Relaxed structures: Ta2WVS8

In Ta2WVS8, one S atom in 24 (site 6 of 8) was replaced by P, As or Sb. All runs used one cell of 36 atoms, in which the atoms and the lattice relaxed.

Ta2WVS8 (P3m1), spin-polarized, relaxed in r2SCAN+D3(BJ):
{"group": "P3m1", "cell": {"a": 3.251, "c": 24.446}, "sites": [["S", "1b", "1/3", "2/3", 0.31], ["S", "1b", "1/3", "2/3", 0.4353], ["S", "1b", "1/3", "2/3", 0.8126], ["S", "1b", "1/3", "2/3", 0.9417], ["S", "1c", "2/3", "1/3", 0.0658], ["S", "1c", "2/3", "1/3", 0.1851], ["S", "1c", "2/3", "1/3", 0.5603], ["S", "1c", "2/3", "1/3", 0.6893], ["Ta", "1b", "1/3", "2/3", 0.6248], ["Ta", "1c", "2/3", "1/3", 0.8772], ["V", "1b", "1/3", "2/3", 0.1254], ["W", "1c", "2/3", "1/3", 0.3726]]}

P substituting for S (site 6 of 8) in Ta2WVS8 (P3m1), 1 in 24, spin-polarized, relaxed in r2SCAN+D3(BJ):
{"group": "P31m", "cell": {"a": 5.646, "c": 24.32}, "sites": [["P", "1a", 0, 0, 0.5631], ["S", "1a", 0, 0, 0.0585], ["S", "1a", 0, 0, 0.188], ["S", "1a", 0, 0, 0.6889], ["S", "2b", "1/3", "2/3", 0.0585], ["S", "2b", "1/3", "2/3", 0.188], ["S", "2b", "1/3", "2/3", 0.5637], ["S", "2b", "1/3", "2/3", 0.6887], ["S", "3c", 0, 0.6664, 0.3123], ["S", "3c", 0, 0.6666, 0.8138], ["S", "3c", 0, 0.6667, 0.9336], ["S", "3c", 0, 0.667, 0.4417], ["Ta", "1a", 0, 0, 0.3767], ["Ta", "2b", "1/3", "2/3", 0.3771], ["Ta", "3c", 0, 0.6667, 0.1232], ["V", "1a", 0, 0, 0.8737], ["V", "2b", "1/3", "2/3", 0.8737], ["W", "3c", 0, 0.6675, 0.6259]]}

P substituting for S (site 6 of 8) in Ta2WVS8 (P3m1), 1 in 24, spin-polarized, relaxed in rVV10:
{"group": "P31m", "cell": {"a": 5.718, "c": 24.499}, "sites": [["P", "1a", 0, 0, 0.5631], ["S", "1a", 0, 0, 0.0578], ["S", "1a", 0, 0, 0.1879], ["S", "1a", 0, 0, 0.6902], ["S", "2b", "1/3", "2/3", 0.0578], ["S", "2b", "1/3", "2/3", 0.1879], ["S", "2b", "1/3", "2/3", 0.5637], ["S", "2b", "1/3", "2/3", 0.6898], ["S", "3c", 0, 0.6663, 0.3118], ["S", "3c", 0, 0.6666, 0.9339], ["S", "3c", 0, 0.6667, 0.8135], ["S", "3c", 0, 0.6673, 0.4419], ["Ta", "1a", 0, 0, 0.3764], ["Ta", "2b", "1/3", "2/3", 0.3769], ["Ta", "3c", 0, 0.6667, 0.1228], ["V", "1a", 0, 0, 0.8737], ["V", "2b", "1/3", "2/3", 0.8737], ["W", "3c", 0, 0.6678, 0.6265]]}

As substituting for S (site 6 of 8) in Ta2WVS8 (P3m1), 1 in 24, spin-polarized, relaxed in r2SCAN+D3(BJ):
{"group": "P31m", "cell": {"a": 5.65, "c": 24.382}, "sites": [["As", "1a", 0, 0, 0.5587], ["S", "1a", 0, 0, 0.0583], ["S", "1a", 0, 0, 0.1873], ["S", "1a", 0, 0, 0.6893], ["S", "2b", "1/3", "2/3", 0.0583], ["S", "2b", "1/3", "2/3", 0.1873], ["S", "2b", "1/3", "2/3", 0.5659], ["S", "2b", "1/3", "2/3", 0.6908], ["S", "3c", 0, 0.6664, 0.3114], ["S", "3c", 0, 0.6666, 0.9336], ["S", "3c", 0, 0.6668, 0.8142], ["S", "3c", 0, 0.6669, 0.4405], ["Ta", "1a", 0, 0, 0.3757], ["Ta", "2b", "1/3", "2/3", 0.3761], ["Ta", "3c", 0, 0.6667, 0.1228], ["V", "1a", 0, 0, 0.874], ["V", "2b", "1/3", "2/3", 0.8739], ["W", "3c", 0, 0.6642, 0.6282]]}

As substituting for S (site 6 of 8) in Ta2WVS8 (P3m1), 1 in 24, spin-polarized, relaxed in rVV10:
{"group": "P31m", "cell": {"a": 5.722, "c": 24.577}, "sites": [["As", "1a", 0, 0, 0.558], ["S", "1a", 0, 0, 0.0575], ["S", "1a", 0, 0, 0.1872], ["S", "1a", 0, 0, 0.6904], ["S", "2b", "1/3", "2/3", 0.0575], ["S", "2b", "1/3", "2/3", 0.1872], ["S", "2b", "1/3", "2/3", 0.566], ["S", "2b", "1/3", "2/3", 0.6921], ["S", "3c", 0, 0.6664, 0.3108], ["S", "3c", 0, 0.6666, 0.9342], ["S", "3c", 0, 0.6668, 0.8141], ["S", "3c", 0, 0.6671, 0.4405], ["Ta", "1a", 0, 0, 0.3752], ["Ta", "2b", "1/3", "2/3", 0.3758], ["Ta", "3c", 0, 0.6667, 0.1223], ["V", "1a", 0, 0, 0.8742], ["V", "2b", "1/3", "2/3", 0.8741], ["W", "3c", 0, 0.6643, 0.6288]]}

Sb substituting for S (site 6 of 8) in Ta2WVS8 (P3m1), 1 in 24, spin-polarized, relaxed in r2SCAN+D3(BJ):
{"group": "P31m", "cell": {"a": 5.657, "c": 24.611}, "sites": [["S", "1a", 0, 0, 0.0576], ["S", "1a", 0, 0, 0.1854], ["S", "1a", 0, 0, 0.6914], ["S", "2b", "1/3", "2/3", 0.0577], ["S", "2b", "1/3", "2/3", 0.1854], ["S", "2b", "1/3", "2/3", 0.5711], ["S", "2b", "1/3", "2/3", 0.6956], ["S", "3c", 0, 0.6664, 0.3085], ["S", "3c", 0, 0.6665, 0.4363], ["S", "3c", 0, 0.6666, 0.9344], ["S", "3c", 0, 0.6671, 0.8162], ["Sb", "1a", 0, 0, 0.5526], ["Ta", "1a", 0, 0, 0.3722], ["Ta", "2b", "1/3", "2/3", 0.3725], ["Ta", "3c", 0, 0.6667, 0.1215], ["V", "1a", 0, 0, 0.8754], ["V", "2b", "1/3", "2/3", 0.8752], ["W", "3c", 0, 0.6592, 0.6332]]}

Sb substituting for S (site 6 of 8) in Ta2WVS8 (P3m1), 1 in 24, spin-polarized, relaxed in rVV10:
{"group": "P31m", "cell": {"a": 5.726, "c": 24.832}, "sites": [["S", "1a", 0, 0, 0.0569], ["S", "1a", 0, 0, 0.1852], ["S", "1a", 0, 0, 0.693], ["S", "2b", "1/3", "2/3", 0.0569], ["S", "2b", "1/3", "2/3", 0.1852], ["S", "2b", "1/3", "2/3", 0.5715], ["S", "2b", "1/3", "2/3", 0.697], ["S", "3c", 0, 0.6665, 0.935], ["S", "3c", 0, 0.6666, 0.3076], ["S", "3c", 0, 0.6667, 0.436], ["S", "3c", 0, 0.6671, 0.8163], ["Sb", "1a", 0, 0, 0.5514], ["Ta", "1a", 0, 0, 0.3714], ["Ta", "2b", "1/3", "2/3", 0.3719], ["Ta", "3c", 0, 0.6667, 0.121], ["V", "1a", 0, 0, 0.8758], ["V", "2b", "1/3", "2/3", 0.8756], ["W", "3c", 0, 0.66, 0.6341]]}
